Relaxed structures: ZrAuIn

In ZrAuIn, one In atom in 8 was replaced by Cd, Tl or Pb. All runs used one cell of 24 atoms, in which the atoms and the lattice relaxed.

ZrAuIn (F-43m), relaxed in r2SCAN+rVV10:
{"group": "F-43m", "cell": {"a": 6.443}, "sites": [["Au", "4d", 0.25, 0.25, 0.75], ["In", "4b", 0, 0, 0.5], ["Zr", "4a", 0, 0, 0]]}

Cd substituting for In in ZrAuIn (F-43m), 1 in 8, spin-polarized, relaxed in r2SCAN:
{"group": "F-43m", "cell": {"a": 12.937}, "sites": [["Au", "16e", 0.1245, 0.1245, 0.6245], ["Au", "16e", 0.1249, 0.1249, 0.1249], ["Cd", "4d", 0.25, 0.25, 0.75], ["In", "4c", 0.25, 0.25, 0.25], ["In", "24f", 0, 0, 0.2498], ["Zr", "4a", 0, 0, 0], ["Zr", "4b", 0, 0, 0.5], ["Zr", "24g", 0.0012, 0.25, 0.75]]}

Cd substituting for In in ZrAuIn (F-43m), 1 in 8, spin-polarized, relaxed in PBEsol:
{"group": "F-43m", "cell": {"a": 12.841}, "sites": [["Au", "16e", 0.1245, 0.1245, 0.6246], ["Au", "16e", 0.125, 0.125, 0.125], ["Cd", "4d", 0.25, 0.25, 0.75], ["In", "4c", 0.25, 0.25, 0.25], ["In", "24f", 0, 0, 0.2498], ["Zr", "4a", 0, 0, 0], ["Zr", "4b", 0, 0, 0.5], ["Zr", "24g", 0.0013, 0.25, 0.75]]}

Cd substituting for In in ZrAuIn (F-43m), 1 in 8, spin-polarized, relaxed in r2SCAN+rVV10:
{"group": "F-43m", "cell": {"a": 12.888}, "sites": [["Au", "16e", 0.1245, 0.1245, 0.6245], ["Au", "16e", 0.125, 0.125, 0.125], ["Cd", "4d", 0.25, 0.25, 0.75], ["In", "4c", 0.25, 0.25, 0.25], ["In", "24f", 0, 0, 0.2498], ["Zr", "4a", 0, 0, 0], ["Zr", "4b", 0, 0, 0.5], ["Zr", "24g", 0.0013, 0.25, 0.75]]}

Tl substituting for In in ZrAuIn (F-43m), 1 in 8, relaxed in r2SCAN:
{"group": "F-43m", "cell": {"a": 12.947}, "sites": [["Au", "16e", 0.1234, 0.1234, 0.6234], ["Au", "16e", 0.1251, 0.1251, 0.1251], ["In", "4c", 0.25, 0.25, 0.25], ["In", "24f", 0, 0, 0.2494], ["Tl", "4d", 0.25, 0.25, 0.75], ["Zr", "4a", 0, 0, 0], ["Zr", "4b", 0, 0, 0.5], ["Zr", "24g", 0.0003, 0.25, 0.75]]}

Tl substituting for In in ZrAuIn (F-43m), 1 in 8, relaxed in PBEsol:
{"group": "F-43m", "cell": {"a": 12.852}, "sites": [["Au", "16e", 0.1235, 0.1235, 0.6235], ["Au", "16e", 0.1251, 0.1251, 0.1251], ["In", "4c", 0.25, 0.25, 0.25], ["In", "24f", 0, 0, 0.2494], ["Tl", "4d", 0.25, 0.25, 0.75], ["Zr", "4a", 0, 0, 0], ["Zr", "4b", 0, 0, 0.5], ["Zr", "24g", 0.0003, 0.25, 0.75]]}

Tl substituting for In in ZrAuIn (F-43m), 1 in 8, relaxed in r2SCAN+rVV10:
{"group": "F-43m", "cell": {"a": 12.898}, "sites": [["Au", "16e", 0.1235, 0.1235, 0.6235], ["Au", "16e", 0.1251, 0.1251, 0.1251], ["In", "4c", 0.25, 0.25, 0.25], ["In", "24f", 0, 0, 0.2494], ["Tl", "4d", 0.25, 0.25, 0.75], ["Zr", "4a", 0, 0, 0], ["Zr", "4b", 0, 0, 0.5], ["Zr", "24g", 0.0004, 0.25, 0.75]]}

Pb substituting for In in ZrAuIn (F-43m), 1 in 8, relaxed in r2SCAN:
{"group": "F-43m", "cell": {"a": 12.965}, "sites": [["Au", "16e", 0.123, 0.123, 0.623], ["Au", "16e", 0.1252, 0.1252, 0.1252], ["In", "4c", 0.25, 0.25, 0.25], ["In", "24f", 0, 0, 0.2489], ["Pb", "4d", 0.25, 0.25, 0.75], ["Zr", "4a", 0, 0, 0], ["Zr", "4b", 0, 0, 0.5], ["Zr", "24g", 0.0016, 0.25, 0.25]]}

Pb substituting for In in ZrAuIn (F-43m), 1 in 8, relaxed in PBEsol:
{"group": "F-43m", "cell": {"a": 12.869}, "sites": [["Au", "16e", 0.1231, 0.1231, 0.6231], ["Au", "16e", 0.1252, 0.1252, 0.1252], ["In", "4c", 0.25, 0.25, 0.25], ["In", "24f", 0, 0, 0.2489], ["Pb", "4d", 0.25, 0.25, 0.75], ["Zr", "4a", 0, 0, 0], ["Zr", "4b", 0, 0, 0.5], ["Zr", "24g", 0.0015, 0.25, 0.25]]}

Pb substituting for In in ZrAuIn (F-43m), 1 in 8, relaxed in r2SCAN+rVV10:
{"group": "F-43m", "cell": {"a": 12.915}, "sites": [["Au", "16e", 0.1231, 0.1231, 0.6231], ["Au", "16e", 0.1252, 0.1252, 0.1252], ["In", "4c", 0.25, 0.25, 0.25], ["In", "24f", 0, 0, 0.2489], ["Pb", "4d", 0.25, 0.25, 0.75], ["Zr", "4a", 0, 0, 0], ["Zr", "4b", 0, 0, 0.5], ["Zr", "24g", 0.0015, 0.25, 0.25]]}
